TaVMoP3 (P3m1)

This crystal was derived from TaNbMoP3 (P3m1; itself made from MoP by substitution) by replacing Nb by V.

Method
PBEsol: plane-wave DFT, gave the structure
PET-OMat-S: machine-learned potential, relaxed for itself

Computing times, on virtual CPUs of a shared Intel Xeon (Granite Rapids) server
Method | k-points | One run
PBEsol | 13×13×4 | 44 s on 1 CPU
r2SCAN | 13×13×4 | 39 s on 1 CPU
PET-OMat-S | n/a | under 1 s on 1 CPU
One run is the wall time to compute the 6-atom cell from scratch, at fixed geometry with those k-points, plus any analysis of its bands, orbitals and charges, which differs between methods.

The formation energy's elemental references include orthorhombic P. The plasma energy is the unscreened one, from the bands' slopes on the Fermi surface, which was sampled on a fine grid of its own, and not on the k-mesh. It is not the plasmon's energy, which is shifted by transitions between bands. Among metals that have been measured, Drude fits to optical data mostly come within 10% of such values for simple and noble metals. They are up to about 40% lower for transition metals and their compounds, and lower still for strongly correlated ones. The mean over directions is a root mean square. Spin-orbit coupling can matter with Ta: in tests on metals with 5d elements, it lowered the plasma energy by 5% typically and 17% at most. The resistivity is only the part that phonons cause in a perfect, ordered crystal, by the Boltzmann equation with harmonic phonons and no thermal expansion. In tests, half of 39 compounds measured 1.2 to 2 times PBEsol's, in part from their defects. A third measured more, carbides often several times as much, and a few somewhat less. Spin-orbit coupling is left out, and can matter with Ta: in tests with Ta, W, Re, Ir and Pt, leaving it out put the resistivity 4 to 36% low. The mean over directions is the inverse of the mean conductivity, and is near a polycrystal's value.

Structure
The crystal is trigonal (P3m1). Its primitive cell in fractional coordinates:
a, b, c = 3.201, 3.201, 9.595 Å; α, β, γ = 90°, 90°, 120°
P 0.3333 0.6667 0.1743
P 0.3333 0.6667 0.5075
P 0.3333 0.6667 0.8194
V 0 0 0.6629
Mo 0 0 0.3391
Ta 0 0 0.9968

Stability
At 0 K, PBEsol finds no imaginary vibration in a supercell of 108 atoms.

Properties
Property | Method and value
Formation energy (eV/atom) | PBEsol gives −0.891, PET-OMat-S gives −0.785
Volume per atom (Å³) | PBEsol gives 14.19, PET-OMat-S gives 14.60
Resistivity from phonons at 300 K (mean over directions), in μΩ cm | PBEsol gives 22.7
Drude plasma energy (mean over directions), in eV | PBEsol gives 3.39

It has no band gap in PBEsol, and the states at the Fermi level are mainly V d, Mo d and Ta d.